Relaxed structures: LaMo6Se8

In LaMo6Se8, one Se atom in 16 (4-fold site) was replaced by P or Br. All runs used one cell of 30 atoms, in which the atoms and the lattice relaxed.

LaMo6Se8 (R-3), relaxed in r2SCAN (our DFT code):
{"group": "R-3", "cell": {"a": 9.576, "c": 12.068}, "sites": [["La", "3a", 0, 0, 0], ["Mo", "18f", 0.0148, 0.8477, 0.4085], ["Se", "6c", 0, 0, 0.243], ["Se", "18f", 0, 0.3715, 0.7491]]}

LaMo6Se8 (R-3), relaxed in PBEsol (our DFT code):
{"group": "R-3", "cell": {"a": 9.372, "c": 11.979}, "sites": [["La", "3a", 0, 0, 0], ["Mo", "18f", 0.0162, 0.8443, 0.4067], ["Se", "6c", 0, 0, 0.2425], ["Se", "18f", 0.0039, 0.3726, 0.7514]]}

LaMo6Se8 (R-3), relaxed in BEEF-vdW (VASP):
{"group": "R-3", "cell": {"a": 9.619, "c": 12.172}, "sites": [["La", "3a", 0, 0, 0], ["Mo", "18f", 0.0158, 0.8476, 0.4083], ["Se", "6c", 0, 0, 0.2431], ["Se", "18f", 0.0013, 0.3728, 0.75]]}

LaMo6Se8 (R-3), relaxed in HSE06 (our DFT code):
{"group": "R-3", "cell": {"a": 9.508, "c": 12.021}, "sites": [["La", "3a", 0, 0, 0], ["Mo", "18f", 0.0153, 0.848, 0.4088], ["Se", "6c", 0, 0, 0.2436], ["Se", "18f", 0.0004, 0.3719, 0.7498]]}

P substituting for Se (4-fold site) in LaMo6Se8 (R-3), 1 in 16, relaxed in r2SCAN (our DFT code):
30
Lattice="4.7754 8.3044 0.0381 9.5009 0.0286 0.0241 -4.7629 2.7232 -8.0431" pbc="T T T"
Mo 3.908 7.018 -7.084
Mo 6.299 8.16 -7.086
Mo 4.122 9.668 -7.087
Se 1.772 2.429 -7.024
Se 6.006 5.513 -7.001
Se 1.778 8.607 -7.008
Se 0.07 5.532 -6.939
Se 4.706 2.753 -5.091
Se -1.247 2.735 -5.019
Se 2.973 5.85 -4.985
Se 7.776 7.99 -4.978
Mo 5.445 6.853 -4.857
Mo 3.254 8.395 -4.878
Mo 5.652 9.54 -4.865
La 9.208 5.492 -3.953
Mo 3.889 1.495 -3.1
Mo 6.268 2.657 -3.093
Mo 4.118 4.204 -3.144
Se 1.763 3.085 -3.028
P 6.364 5.193 -3.007
Se 4.79 8.27 -2.884
Se 10.737 8.282 -2.939
Se 7.773 2.471 -0.973
Se 3.548 5.556 -1.005
Se 9.523 5.561 -1.039
Mo 5.441 1.39 -0.885
Mo 3.282 2.913 -0.907
Mo 5.677 4.089 -0.914
Se 7.795 8.639 -0.933
La 4.782 8.291 0.032

P substituting for Se (4-fold site) in LaMo6Se8 (R-3), 1 in 16, relaxed in PBEsol (our DFT code):
30
Lattice="4.659 8.0992 0.0365 9.3033 0.0084 0.0178 -4.6643 2.6673 -7.9868" pbc="T T T"
Mo 3.784 6.81 -7.062
Mo 6.193 7.944 -7.069
Mo 4.013 9.466 -7.063
Se 1.757 2.397 -6.95
Se 5.872 5.335 -6.926
Se 0.033 5.394 -6.885
Se 1.694 8.397 -6.927
Se 4.63 2.686 -5.07
Se -1.218 2.702 -5.015
Se 2.874 5.672 -4.978
Se 7.627 7.782 -4.98
Mo 5.329 6.638 -4.799
Mo 3.133 8.202 -4.822
Mo 5.547 9.333 -4.815
La 9.07 5.361 -3.933
Mo 3.776 1.432 -3.102
Mo 6.187 2.575 -3.111
Mo 4.006 4.121 -3.137
Se 1.679 3.011 -2.961
P 6.269 5.078 -2.961
Se 10.51 8.043 -2.911
Se 4.671 8.06 -2.863
Se 7.64 2.398 -1.011
Se 9.311 5.409 -1.042
Se 3.451 5.45 -1.024
Se 7.578 8.386 -0.966
Mo 5.325 1.318 -0.866
Mo 3.155 2.844 -0.872
Mo 5.567 4.007 -0.887
La 4.669 8.089 0.031

P substituting for Se (4-fold site) in LaMo6Se8 (R-3), 1 in 16, relaxed in BEEF-vdW (VASP):
30
Lattice="4.7899 8.3373 0.0447 9.5388 0.0235 0.0217 -4.7812 2.7303 -8.1103" pbc="T T T"
Se 1.792 2.432 -7.076
Mo 3.91 7.037 -7.141
Mo 6.327 8.176 -7.145
Mo 4.139 9.708 -7.146
Se 0.065 5.548 -6.996
Se 6.02 5.515 -7.041
Se 1.775 8.642 -7.05
Se -1.242 2.751 -5.078
Se 4.73 2.767 -5.136
Se 2.97 5.869 -5.028
Se 7.812 8.007 -5.027
Mo 5.461 6.862 -4.885
Mo 3.259 8.433 -4.91
Mo 5.681 9.574 -4.899
La 9.234 5.501 -3.979
Mo 4.135 4.225 -3.168
Mo 3.893 1.503 -3.129
Mo 6.305 2.659 -3.13
Se 1.758 3.106 -3.034
P 6.407 5.2 -3.029
Se 10.771 8.306 -2.953
Se 4.809 8.297 -2.905
Se 7.813 2.469 -0.999
Se 3.564 5.588 -1.021
Se 9.555 5.579 -1.043
Mo 5.456 1.39 -0.893
Mo 3.283 2.932 -0.906
Mo 5.705 4.103 -0.923
Se 7.806 8.671 -0.948
La 4.806 8.322 0.037

P substituting for Se (4-fold site) in LaMo6Se8 (R-3), 1 in 16, relaxed in HSE06 (our DFT code):
30
Lattice="4.755 8.2651 0.0258 9.4328 0.0442 0.031 -4.7301 2.7151 -8.0173" pbc="T T T"
Mo 3.885 7.005 -7.064
Mo 6.254 8.134 -7.063
Mo 4.101 9.641 -7.068
Se 1.751 2.43 -6.993
Se 5.965 5.501 -6.982
Se 1.775 8.587 -6.988
Se 0.084 5.529 -6.928
Se 4.66 2.729 -5.06
Se -1.245 2.736 -4.999
Se 2.965 5.836 -4.978
Se 7.732 7.96 -4.974
Mo 5.419 6.834 -4.858
Mo 3.251 8.369 -4.874
Mo 5.625 9.502 -4.861
La 9.154 5.498 -3.939
Mo 3.86 1.487 -3.08
Mo 6.215 2.633 -3.071
Mo 4.104 4.194 -3.145
Se 1.763 3.084 -3.025
P 6.302 5.195 -2.98
Se 4.78 8.235 -2.891
Se 10.672 8.247 -2.926
Se 3 0.35 -0.964
Se 7.715 2.458 -0.965
Se 3.535 5.532 -1.019
Se 9.451 5.549 -1.033
Mo 5.399 1.388 -0.882
Mo 3.271 2.912 -0.914
Mo 5.656 4.074 -0.906
La 4.754 8.245 0.018

Br substituting for Se (4-fold site) in LaMo6Se8 (R-3), 1 in 16, relaxed in r2SCAN (our DFT code):
30
Lattice="4.8606 8.3386 -0.0604 9.6768 0.0256 -0.0244 -4.8102 2.81 -8.0201" pbc="T T T"
La 4.848 2.844 -8.041
Mo 3.993 7.121 -7.197
Mo 6.392 8.27 -7.188
Mo 4.202 9.776 -7.178
Se 6.1 5.619 -7.116
Se 1.845 8.691 -7.106
Se 1.789 2.5 -7.042
Se -0.001 5.59 -6.939
Se 4.849 2.793 -5.12
Se 3.143 5.904 -5.058
Se -1.228 2.814 -4.971
Mo 5.526 7.021 -5.013
Se 7.88 8.045 -5.046
Mo 3.339 8.502 -4.986
Mo 5.738 9.649 -4.985
La 0.333 5.602 -4.059
Mo 3.974 1.523 -3.119
Mo 6.363 2.655 -3.108
Mo 4.161 4.162 -3.116
Br 6.665 5.285 -3.066
Se 10.968 8.392 -3.108
Se 1.828 3.1 -3.044
Se 4.874 8.376 -2.981
Se 9.657 5.58 -1.176
Se 7.909 8.677 -1.054
Se 7.845 2.469 -0.994
Se 3.596 5.552 -1.004
Mo 5.492 1.4 -0.913
Mo 3.297 2.906 -0.921
Mo 5.694 4.031 -0.903

Br substituting for Se (4-fold site) in LaMo6Se8 (R-3), 1 in 16, relaxed in PBEsol (our DFT code):
30
Lattice="4.7464 8.1541 -0.0426 9.4605 0.0186 -0.0175 -4.7101 2.7386 -7.9687" pbc="T T T"
La 4.734 2.761 -7.983
Mo 3.868 6.925 -7.15
Mo 6.283 8.058 -7.137
Mo 4.094 9.586 -7.131
Se 1.78 2.45 -6.967
Se 5.961 5.447 -7.025
Se 1.768 8.505 -7.015
Se 0.004 5.463 -6.892
Se 4.731 2.723 -5.085
Se -1.204 2.777 -4.965
Se 3.022 5.749 -5.039
Se 7.729 7.833 -5.015
Mo 5.396 6.81 -4.94
Mo 3.214 8.313 -4.914
Mo 5.631 9.446 -4.913
La 0.25 5.469 -4.025
Mo 3.852 1.46 -3.112
Mo 6.255 2.585 -3.107
Mo 4.055 4.109 -3.114
Se 1.753 3.04 -2.991
Br 6.541 5.17 -3.014
Se 10.715 8.168 -3.04
Se 4.751 8.179 -2.941
Se 9.455 5.457 -1.147
Se 7.704 2.398 -1.013
Se 3.512 5.459 -1.016
Se 7.699 8.465 -1.047
Mo 5.38 1.33 -0.885
Mo 3.188 2.855 -0.89
Mo 5.602 3.973 -0.882

Br substituting for Se (4-fold site) in LaMo6Se8 (R-3), 1 in 16, relaxed in BEEF-vdW (VASP):
30
Lattice="4.8813 8.3814 -0.0597 9.7179 0.0258 -0.0244 -4.8308 2.8233 -8.0919" pbc="T T T"
La 4.859 2.861 -8.11
Mo 4.002 7.158 -7.263
Mo 6.428 8.302 -7.254
Se 6.121 5.637 -7.167
Se 1.848 8.747 -7.157
Mo 4.225 9.833 -7.244
Se 1.811 2.509 -7.094
Se 0.001 5.616 -7.004
Se 4.869 2.804 -5.163
Se 3.143 5.935 -5.115
Mo 5.545 7.048 -5.056
Se 7.922 8.072 -5.102
Se -1.224 2.836 -5.028
Mo 3.347 8.552 -5.027
Mo 5.773 9.696 -5.026
La 0.319 5.644 -4.098
Mo 3.98 1.53 -3.148
Mo 6.395 2.658 -3.137
Se 1.828 3.126 -3.06
Mo 4.181 4.189 -3.146
Br 6.713 5.309 -3.081
Se 11.009 8.425 -3.121
Se 4.894 8.417 -3.009
Se 9.705 5.611 -1.184
Se 7.929 8.724 -1.071
Se 7.885 2.471 -1.013
Se 3.619 5.588 -1.023
Mo 5.511 1.398 -0.917
Mo 3.306 2.929 -0.927
Mo 5.729 4.05 -0.909

Br substituting for Se (4-fold site) in LaMo6Se8 (R-3), 1 in 16, relaxed in HSE06 (our DFT code):
30
Lattice="4.8537 8.2977 -0.06 9.6231 0.0488 -0.0218 -4.7787 2.7817 -7.9876" pbc="T T T"
La 4.836 2.84 -8.003
Mo 3.982 7.078 -7.176
Se 6.07 5.59 -7.077
Mo 6.364 8.224 -7.147
Se 1.863 8.642 -7.086
Mo 4.209 9.724 -7.144
Se 1.776 2.485 -6.995
Se 0.007 5.558 -6.915
Se 4.825 2.783 -5.092
Se 3.148 5.879 -5.054
Se -1.206 2.801 -4.958
Mo 5.504 6.99 -4.993
Se 7.844 8.011 -5.012
Mo 3.35 8.465 -4.975
Mo 5.732 9.61 -4.956
La 0.368 5.581 -4.047
Mo 3.956 1.529 -3.103
Mo 6.33 2.652 -3.091
Mo 4.147 4.149 -3.098
Se 10.932 8.364 -3.09
Se 1.826 3.095 -3.024
Br 6.621 5.253 -3.046
Se 4.873 8.352 -2.977
Se 9.605 5.55 -1.162
Se 7.887 8.647 -1.055
Se 7.802 2.46 -0.991
Se 3.58 5.53 -1.001
Mo 5.462 1.406 -0.913
Mo 3.29 2.903 -0.92
Mo 5.67 4.017 -0.902
